Relaxed structures: AgAl

In AgAl, every Ag atom was replaced by Cu, Ru or Rh. Each began in the structure of AgAl, and the atoms and the lattice relaxed within its symmetry.

AgAl (Cmme), relaxed in r2SCAN (our DFT code):
{"group": "Cmme", "cell": {"a": 6.001, "b": 7.956, "c": 5.497}, "sites": [["Ag", "4a", 0.25, 0, 0], ["Ag", "4g", 0, 0.25, 0.733], ["Al", "4b", 0.25, 0, 0.5], ["Al", "4g", 0, 0.25, 0.2392]]}

AgAl (Cmme), relaxed in PBEsol (our DFT code):
{"group": "Cmme", "cell": {"a": 5.985, "b": 7.927, "c": 5.451}, "sites": [["Ag", "4a", 0.25, 0, 0], ["Ag", "4g", 0, 0.25, 0.7302], ["Al", "4b", 0.25, 0, 0.5], ["Al", "4g", 0, 0.25, 0.2336]]}

AgAl (Cmme), relaxed in rVV10 (VASP):
{"group": "Cmme", "cell": {"a": 6.106, "b": 8.075, "c": 5.573}, "sites": [["Ag", "4a", 0.25, 0, 0], ["Ag", "4g", 0, 0.25, 0.7313], ["Al", "4b", 0.25, 0, 0.5], ["Al", "4g", 0, 0.25, 0.239]]}

AgAl (Cmme), relaxed in BEEF-vdW (VASP):
{"group": "Cmme", "cell": {"a": 6.11, "b": 8.076, "c": 5.599}, "sites": [["Ag", "4a", 0.25, 0, 0], ["Ag", "4g", 0, 0.25, 0.7339], ["Al", "4b", 0.25, 0, 0.5], ["Al", "4g", 0, 0.25, 0.2429]]}

AgAl (Cmme), relaxed in r2SCAN+SOC (our DFT code):
{"group": "Cmme", "cell": {"a": 6.0, "b": 7.954, "c": 5.494}, "sites": [["Ag", "4a", 0.25, 0, 0], ["Ag", "4g", 0, 0.25, 0.7329], ["Al", "4b", 0.25, 0, 0.5], ["Al", "4g", 0, 0.25, 0.239]]}

AgAl (Cmme), relaxed in HSE06 (our DFT code):
{"group": "Cmme", "cell": {"a": 6.082, "b": 8.104, "c": 5.447}, "sites": [["Ag", "4a", 0.25, 0, 0], ["Ag", "4g", 0, 0.25, 0.7372], ["Al", "4b", 0.25, 0, 0.5], ["Al", "4g", 0, 0.25, 0.2422]]}

AgAl (Cmme), relaxed in WC (SIESTA):
{"group": "Cmme", "cell": {"a": 5.962, "b": 7.956, "c": 5.485}, "sites": [["Ag", "4a", 0.25, 0, 0], ["Ag", "4g", 0, 0.25, 0.7312], ["Al", "4b", 0.25, 0, 0.5], ["Al", "4g", 0, 0.25, 0.2331]]}

CuAl (Cmme), relaxed in r2SCAN (our DFT code):
{"group": "Cmme", "cell": {"a": 5.478, "b": 7.479, "c": 5.139}, "sites": [["Al", "4b", 0.25, 0, 0.5], ["Al", "4g", 0, 0.25, 0.2171], ["Cu", "4a", 0.25, 0, 0], ["Cu", "4g", 0, 0.25, 0.731]]}

CuAl (Cmme), relaxed in PBEsol (our DFT code):
{"group": "Cmme", "cell": {"a": 5.483, "b": 7.472, "c": 5.129}, "sites": [["Al", "4b", 0.25, 0, 0.5], ["Al", "4g", 0, 0.25, 0.2155], ["Cu", "4a", 0.25, 0, 0], ["Cu", "4g", 0, 0.25, 0.7304]]}

CuAl (Cmme), relaxed in rVV10 (VASP):
{"group": "Cmme", "cell": {"a": 5.568, "b": 7.589, "c": 5.209}, "sites": [["Al", "4b", 0.25, 0, 0.5], ["Al", "4g", 0, 0.25, 0.2188], ["Cu", "4a", 0.25, 0, 0], ["Cu", "4g", 0, 0.25, 0.7307]]}

CuAl (Cmme), relaxed in BEEF-vdW (VASP):
{"group": "Cmme", "cell": {"a": 5.569, "b": 7.6, "c": 5.217}, "sites": [["Al", "4b", 0.25, 0, 0.5], ["Al", "4g", 0, 0.25, 0.2202], ["Cu", "4a", 0.25, 0, 0], ["Cu", "4g", 0, 0.25, 0.7313]]}

CuAl (Cmme), relaxed in r2SCAN+SOC (our DFT code):
{"group": "Cmme", "cell": {"a": 5.478, "b": 7.479, "c": 5.139}, "sites": [["Al", "4b", 0.25, 0, 0.5], ["Al", "4g", 0, 0.25, 0.2171], ["Cu", "4a", 0.25, 0, 0], ["Cu", "4g", 0, 0.25, 0.731]]}

CuAl (Cmme), relaxed in HSE06 (our DFT code):
{"group": "Cmme", "cell": {"a": 5.542, "b": 7.666, "c": 5.117}, "sites": [["Al", "4b", 0.25, 0, 0.5], ["Al", "4g", 0, 0.25, 0.2209], ["Cu", "4a", 0.25, 0, 0], ["Cu", "4g", 0, 0.25, 0.7324]]}

CuAl (Cmme), relaxed in WC (SIESTA):
{"group": "Cmme", "cell": {"a": 5.448, "b": 7.47, "c": 5.158}, "sites": [["Al", "4b", 0.25, 0, 0.5], ["Al", "4g", 0, 0.25, 0.2169], ["Cu", "4a", 0.25, 0, 0], ["Cu", "4g", 0, 0.25, 0.7343]]}

RuAl (Cmme), relaxed in r2SCAN (our DFT code):
{"group": "Cmme", "cell": {"a": 5.137, "b": 8.159, "c": 5.245}, "sites": [["Al", "4b", 0.25, 0, 0.5], ["Al", "4g", 0, 0.25, 0.1969], ["Ru", "4a", 0.25, 0, 0], ["Ru", "4g", 0, 0.25, 0.6896]]}

RuAl (Cmme), relaxed in PBEsol (our DFT code):
{"group": "Cmme", "cell": {"a": 5.138, "b": 8.116, "c": 5.235}, "sites": [["Al", "4b", 0.25, 0, 0.5], ["Al", "4g", 0, 0.25, 0.1969], ["Ru", "4a", 0.25, 0, 0], ["Ru", "4g", 0, 0.25, 0.6918]]}

RuAl (Cmme), relaxed in BEEF-vdW (VASP):
{"group": "Cmme", "cell": {"a": 5.197, "b": 8.207, "c": 5.294}, "sites": [["Al", "4b", 0.25, 0, 0.5], ["Al", "4g", 0, 0.25, 0.1967], ["Ru", "4a", 0.25, 0, 0], ["Ru", "4g", 0, 0.25, 0.6894]]}

RuAl (Cmme), relaxed in r2SCAN+SOC (our DFT code):
{"group": "Cmme", "cell": {"a": 5.142, "b": 8.155, "c": 5.244}, "sites": [["Al", "4b", 0.25, 0, 0.5], ["Al", "4g", 0, 0.25, 0.1969], ["Ru", "4a", 0.25, 0, 0], ["Ru", "4g", 0, 0.25, 0.6898]]}

RuAl (Cmme), relaxed in HSE06 (our DFT code):
{"group": "Cmme", "cell": {"a": 5.071, "b": 8.173, "c": 5.249}, "sites": [["Al", "4b", 0.25, 0, 0.5], ["Al", "4g", 0, 0.25, 0.1952], ["Ru", "4a", 0.25, 0, 0], ["Ru", "4g", 0, 0.25, 0.6861]]}

RuAl (Cmme), relaxed in WC (SIESTA):
{"group": "Cmme", "cell": {"a": 5.175, "b": 8.146, "c": 5.258}, "sites": [["Al", "4b", 0.25, 0, 0.5], ["Al", "4g", 0, 0.25, 0.198], ["Ru", "4a", 0.25, 0, 0], ["Ru", "4g", 0, 0.25, 0.6926]]}

RhAl (Cmme), relaxed in r2SCAN (our DFT code):
{"group": "Cmme", "cell": {"a": 5.391, "b": 7.91, "c": 5.17}, "sites": [["Al", "4b", 0.25, 0, 0.5], ["Al", "4g", 0, 0.25, 0.1752], ["Rh", "4a", 0.25, 0, 0], ["Rh", "4g", 0, 0.25, 0.6686]]}

RhAl (Cmme), relaxed in PBEsol (our DFT code):
{"group": "Cmme", "cell": {"a": 5.371, "b": 7.908, "c": 5.157}, "sites": [["Al", "4b", 0.25, 0, 0.5], ["Al", "4g", 0, 0.25, 0.1744], ["Rh", "4a", 0.25, 0, 0], ["Rh", "4g", 0, 0.25, 0.6696]]}

RhAl (Cmme), relaxed in BEEF-vdW (VASP):
{"group": "Cmme", "cell": {"a": 5.463, "b": 7.987, "c": 5.225}, "sites": [["Al", "4b", 0.25, 0, 0.5], ["Al", "4g", 0, 0.25, 0.1738], ["Rh", "4a", 0.25, 0, 0], ["Rh", "4g", 0, 0.25, 0.6669]]}

RhAl (Cmme), relaxed in r2SCAN+SOC (our DFT code):
{"group": "Cmme", "cell": {"a": 5.388, "b": 7.913, "c": 5.171}, "sites": [["Al", "4b", 0.25, 0, 0.5], ["Al", "4g", 0, 0.25, 0.1754], ["Rh", "4a", 0.25, 0, 0], ["Rh", "4g", 0, 0.25, 0.6688]]}

RhAl (Cmme), relaxed in HSE06 (our DFT code):
{"group": "Cmme", "cell": {"a": 5.43, "b": 7.848, "c": 5.145}, "sites": [["Al", "4b", 0.25, 0, 0.5], ["Al", "4g", 0, 0.25, 0.1683], ["Rh", "4a", 0.25, 0, 0], ["Rh", "4g", 0, 0.25, 0.6626]]}

RhAl (Cmme), relaxed in WC (SIESTA):
{"group": "Cmme", "cell": {"a": 5.379, "b": 7.955, "c": 5.185}, "sites": [["Al", "4b", 0.25, 0, 0.5], ["Al", "4g", 0, 0.25, 0.1763], ["Rh", "4a", 0.25, 0, 0], ["Rh", "4g", 0, 0.25, 0.6712]]}

CuAl (Cmme), held on the lattice of AgAl, relaxed in r2SCAN (our DFT code):
{"group": "Cmme", "cell": {"a": 6.0, "b": 7.955, "c": 5.497}, "sites": [["Al", "4b", 0.25, 0, 0.5], ["Al", "4g", 0, 0.25, 0.2151], ["Cu", "4a", 0.25, 0, 0], ["Cu", "4g", 0, 0.25, 0.7296]]}

CuAl (Cmme), held on the lattice of AgAl, relaxed in PBEsol (our DFT code):
{"group": "Cmme", "cell": {"a": 5.986, "b": 7.928, "c": 5.451}, "sites": [["Al", "4b", 0.25, 0, 0.5], ["Al", "4g", 0, 0.25, 0.2099], ["Cu", "4a", 0.25, 0, 0], ["Cu", "4g", 0, 0.25, 0.7271]]}

CuAl (Cmme), held on the lattice of AgAl, relaxed in BEEF-vdW (VASP):
{"group": "Cmme", "cell": {"a": 6.109, "b": 8.076, "c": 5.6}, "sites": [["Al", "4b", 0.25, 0, 0.5], ["Al", "4g", 0, 0.25, 0.2179], ["Cu", "4a", 0.25, 0, 0], ["Cu", "4g", 0, 0.25, 0.7274]]}

CuAl (Cmme), held on the lattice of AgAl, relaxed in r2SCAN+SOC (our DFT code):
{"group": "Cmme", "cell": {"a": 6.0, "b": 7.954, "c": 5.494}, "sites": [["Al", "4b", 0.25, 0, 0.5], ["Al", "4g", 0, 0.25, 0.2151], ["Cu", "4a", 0.25, 0, 0], ["Cu", "4g", 0, 0.25, 0.7296]]}

CuAl (Cmme), held on the lattice of AgAl, relaxed in HSE06 (our DFT code):
{"group": "Cmme", "cell": {"a": 6.082, "b": 8.105, "c": 5.446}, "sites": [["Al", "4b", 0.25, 0, 0.5], ["Al", "4g", 0, 0.25, 0.2238], ["Cu", "4a", 0.25, 0, 0], ["Cu", "4g", 0, 0.25, 0.7329]]}

CuAl (Cmme), held on the lattice of AgAl, relaxed in WC (SIESTA):
{"group": "Cmme", "cell": {"a": 5.964, "b": 7.954, "c": 5.484}, "sites": [["Al", "4b", 0.25, 0, 0.5], ["Al", "4g", 0, 0.25, 0.2091], ["Cu", "4a", 0.25, 0, 0], ["Cu", "4g", 0, 0.25, 0.7323]]}
